Computed properties of ZnHfO3 (R-3c)

This crystal was built from HgSnO3 (R3c; itself made from Al2O3 by substitution) by replacing Sn by Hf, then replacing Hg by Zn.

How was it computed?
Structure relaxed by PBEsol in the program Quantum ESPRESSO. Also run on that structure: the hybrid PBE0@PBE (GPAW) and mBJ (VASP). Relaxed separately: the machine-learned potential MACE-MPA-0.

Computing times, on virtual CPUs of a shared server
Method | k-points | One run
PBEsol (Quantum ESPRESSO) | 5×5×5 | 2.8 min on 2 CPUs
mBJ (VASP) | 5×5×5 | not given
PBE0@PBE (GPAW) | 3×3×3 | not given
MACE-MPA-0 | n/a | under 1 s on 1 CPU
One run is the wall time to compute the 10-atom cell from scratch, at fixed geometry with those k-points, plus any analysis of its bands, orbitals and charges, which differs between methods.

A machine-learned potential finds that this structure, once disturbed, distorts and gains at least 7 meV per atom. In mBJ, the valence edge lies off the points of symmetry and was only roughly located, which at times puts the hole mass 10% or more off.

Where are the atoms?
data_ZnHfO3
_symmetry_space_group_name_H-M 'R-3c'
_symmetry_Int_Tables_number 167
_cell_length_a 5.311
_cell_length_b 5.311
_cell_length_c 14.401
_cell_angle_alpha 90
_cell_angle_beta 90
_cell_angle_gamma 120
loop_
_atom_site_label
_atom_site_fract_x
_atom_site_fract_y
_atom_site_fract_z
O1 0 0.6394 0.25
Hf1 0 0 0
Zn1 0 0 0.25

Hf has 6 O at 2.08 Å; Zn has 3 O at 1.91 Å.

What does the calculation predict?
Property | Method and value
Band gap (eV) | PBEsol gives 3.49, PBE0@PBE gives 6.05, mBJ gives 5.54
Formation energy (eV/atom) | PBEsol gives −2.702, MACE-MPA-0 gives −2.801
Volume per atom (Å³) | PBEsol gives 11.72, MACE-MPA-0 gives 12.06
Bulk modulus (GPa) | MACE-MPA-0 gives 187
Harmonic-mean electron mass (m_e) | mBJ gives 0.462
Harmonic-mean hole mass (m_e) | mBJ gives 1.99

In PBEsol the gap is nearly direct; the valence edge is mainly O p; the conduction edge is mainly Zn s and O s.

What is known of its stability?
At 0 K, MACE-MPA-0 finds a vibration that is very soft or unstable.